Crystal record: HfVC (Pnma)

This crystal was modelled from HfMoC (Pnma; itself made from Nb2C by substitution) by replacing Mo by V.

Method
GPAW relaxed the cell in PBE, with GPAW's PBE PAW data sets, plane waves to 550 eV, Gaussian smearing of 0.1 eV. That geometry also served for r2SCAN (VASP). A copy was also relaxed with the machine-learned potential MACE-MPA-0 and PBEsol (VASP).

Computing times, on virtual CPUs of a shared server
Method | k-points | One run
PBE (GPAW) | 3×10×7 | 3.4 min on 6 CPUs
PBEsol (VASP) | 3×10×7 | not given
r2SCAN (VASP) | 3×10×7 | not given
MACE-MPA-0 | n/a | under 1 s on 1 CPU
One run is the wall time to compute the 12-atom cell from scratch, at fixed geometry with those k-points, plus any analysis of its bands, orbitals and charges, which differs between methods.

The density of states is a broadened average over interpolated bands, and can be 20% or more from the value at the Fermi level itself. The formation energy's elemental references include diamond-cubic C.

Structure
The crystal is orthorhombic (Pnma). Its primitive cell in fractional coordinates:
a, b, c = 10.8, 3.107, 5.029 Å; α, β, γ = 90°, 90°, 90°
C 0.3833 0.25 0.9886
C 0.6167 0.75 0.0114
C 0.8833 0.25 0.5114
C 0.1167 0.75 0.4886
V 0.5491 0.25 0.795
V 0.0491 0.25 0.705
V 0.4509 0.75 0.205
V 0.9509 0.75 0.295
Hf 0.3001 0.75 0.7113
Hf 0.6999 0.25 0.2887
Hf 0.8001 0.75 0.7887
Hf 0.1999 0.25 0.2113

Stability
At 0 K, MACE-MPA-0 finds no imaginary vibration in a supercell of 48 atoms.

Properties
Property | PBE | MACE-MPA-0 | r2SCAN | PBEsol
Formation energy (eV/atom) | −0.450 | −0.468 | n/a | −0.483
Volume per atom (Å³) | 14.06 | 13.77 | n/a | 13.51
Bulk modulus (GPa) | n/a | 139 | n/a | n/a
Density of states within 0.4 eV of E_F (states/eV per atom) | 0.83 | n/a | 0.72 | 0.81

It has no band gap in PBE, and the states at the Fermi level are mainly V d and Hf d.